Crystal record: CsInI2 (R-3m)

CsInI2 was modelled from CsTlBr2 (R-3m) by replacing Tl by In, then replacing Br by I.

The geometry is from r2SCAN (our DFT code, 500 eV cutoff) under symmetry constraints. Single-point runs followed with the hybrid HSE06 (our DFT code). Values from PBEsol (our DFT code) and the machine-learned potential PET-MAD-S 1.6 follow a separate relaxation.

Computing times, on virtual CPUs of a shared Intel Xeon server
Method | k-points | One run
r2SCAN (our DFT code) | 7×7×7 | 2.8 min on 1 CPU
PBEsol (our DFT code) | 7×7×7 | 79 s on 1 CPU
mBEEF (VASP) | 7×7×7 | not given
LAK (VASP) | 7×7×7 | not given
HSE06 (our DFT code) | 4×4×4 | 92 s on 2 CPUs
M06-SX (VASP) | 4×4×4 | not given
PET-MAD-S 1.6 | n/a | under 1 s on 1 CPU
One run is the wall time to compute the 4-atom cell from scratch, at fixed geometry with those k-points, plus any analysis of its bands, orbitals and charges, which differs between methods.

Spin-orbit coupling is left out of the properties listed below, though the crystal holds I. The formation energy's elemental references include the I2 molecule.

{"space_group": "R-3m (No. 166, hexagonal axes)", "abc_angstrom": [5.222, 5.222, 25.642], "angles": [90, 90, 120], "sites": [["I", "6c", 0, 0, 0.2404], ["Cs", "3a", 0, 0, 0], ["In", "3b", 0, 0, 0.5]]}

Cs has 6 I at 3.84 Å; In has 6 I at 3.56 Å.

At 0 K, r2SCAN finds no imaginary vibration at the zone centre, though PET-MAD-S 1.6 finds a vibration that is very soft or unstable.

Property | Method and value
Band gap (eV) | r2SCAN gives 2.79, HSE06 gives 3.17, PBEsol gives 2.26
Formation energy (eV/atom) | r2SCAN gives −1.242, PBEsol gives −1.103, PET-MAD-S 1.6 gives −1.237
Volume per atom (Å³) | r2SCAN gives 50.46, PBEsol gives 47.25, PET-MAD-S 1.6 gives 49.48
Mean static permittivity | PBEsol gives 12.2
Bulk modulus (GPa) | PBEsol gives 14, PET-MAD-S 1.6 gives 11
Harmonic-mean electron mass (m_e) | r2SCAN gives 0.469, PBEsol gives 0.422
Harmonic-mean hole mass (m_e) | r2SCAN gives 1.56, PBEsol gives 1.20

In r2SCAN the gap is indirect; the valence edge is mainly I p and In s; the conduction edge is mainly In p. The cohesive energies that follow leave out zero-point motion and spin-orbit coupling. Auxiliary-field quantum Monte Carlo (AFQMC, in our DFT code with VASP) gives a cohesive energy of 2.69 ± 0.11 eV/atom at the r2SCAN geometry, while PBEsol gives 2.60, r2SCAN gives 2.52, Hartree-Fock gives 1.73 and the RPA on Hartree-Fock's orbitals gives 2.48.